Relaxed structures: CoNiAl2

In CoNiAl2, every Ni atom was replaced by Rh or Pt. Each began in the structure of CoNiAl2, and the atoms and the lattice relaxed within its symmetry.

CoRhAl2 (P4/mmm), held on the lattice of CoNiAl2, spin-polarized, relaxed in PBE (GPAW):
{"group": "P4/mmm", "cell": {"a": 2.898, "c": 5.692}, "sites": [["Al", "2h", 0.5, 0.5, 0.2639], ["Co", "1b", 0, 0, 0.5], ["Rh", "1a", 0, 0, 0]]}
